Relaxed structures: PbZnI4

Biaxial strain was applied to PbZnI4 in the (0001) plane. Positive strain is tensile. Indices refer to the conventional cell of the ordered crystal (P3m1). The atoms and the rest of the lattice relaxed, so that the only stress is the imposed one.

PbZnI4 (P3m1), -2.4% biaxial strain in the (0001) plane, relaxed in PBE+D3(BJ) (GPAW):
{"group": "P3m1", "cell": {"a": 4.121, "c": 14.22}, "sites": [["I", "1a", 0, 0, 0.3512], ["I", "1b", "1/3", "2/3", 0.8871], ["I", "1c", "2/3", "1/3", 0.112], ["I", "1c", "2/3", "1/3", 0.6498], ["Pb", "1b", "1/3", "2/3", 0.5004], ["Zn", "1a", 0, 0, 0.9995]]}

PbZnI4 (P3m1), -1.2% biaxial strain in the (0001) plane, relaxed in PBE+D3(BJ) (GPAW):
{"group": "P3m1", "cell": {"a": 4.172, "c": 14.107}, "sites": [["I", "1a", 0, 0, 0.3518], ["I", "1b", "1/3", "2/3", 0.8874], ["I", "1c", "2/3", "1/3", 0.1118], ["I", "1c", "2/3", "1/3", 0.6491], ["Pb", "1b", "1/3", "2/3", 0.5004], ["Zn", "1a", 0, 0, 0.9995]]}

PbZnI4 (P3m1), +1.2% biaxial strain in the (0001) plane, relaxed in PBE+D3(BJ) (GPAW):
{"group": "P3m1", "cell": {"a": 4.273, "c": 13.871}, "sites": [["I", "1a", 0, 0, 0.353], ["I", "1b", "1/3", "2/3", 0.888], ["I", "1c", "2/3", "1/3", 0.1115], ["I", "1c", "2/3", "1/3", 0.6477], ["Pb", "1b", "1/3", "2/3", 0.5003], ["Zn", "1a", 0, 0, 0.9996]]}

PbZnI4 (P3m1), +2.4% biaxial strain in the (0001) plane, relaxed in PBE+D3(BJ) (GPAW):
{"group": "P3m1", "cell": {"a": 4.324, "c": 13.751}, "sites": [["I", "1a", 0, 0, 0.3536], ["I", "1b", "1/3", "2/3", 0.8883], ["I", "1c", "2/3", "1/3", 0.1113], ["I", "1c", "2/3", "1/3", 0.647], ["Pb", "1b", "1/3", "2/3", 0.5003], ["Zn", "1a", 0, 0, 0.9996]]}

PbZnI4 (P3m1), +2.4% biaxial strain in the (0001) plane, other dimensions held, relaxed in PBE+D3(BJ) (GPAW):
{"group": "P3m1", "cell": {"a": 4.324, "c": 13.99}, "sites": [["I", "1a", 0, 0, 0.3556], ["I", "1b", "1/3", "2/3", 0.8897], ["I", "1c", "2/3", "1/3", 0.1098], ["I", "1c", "2/3", "1/3", 0.645], ["Pb", "1b", "1/3", "2/3", 0.5003], ["Zn", "1a", 0, 0, 0.9996]]}
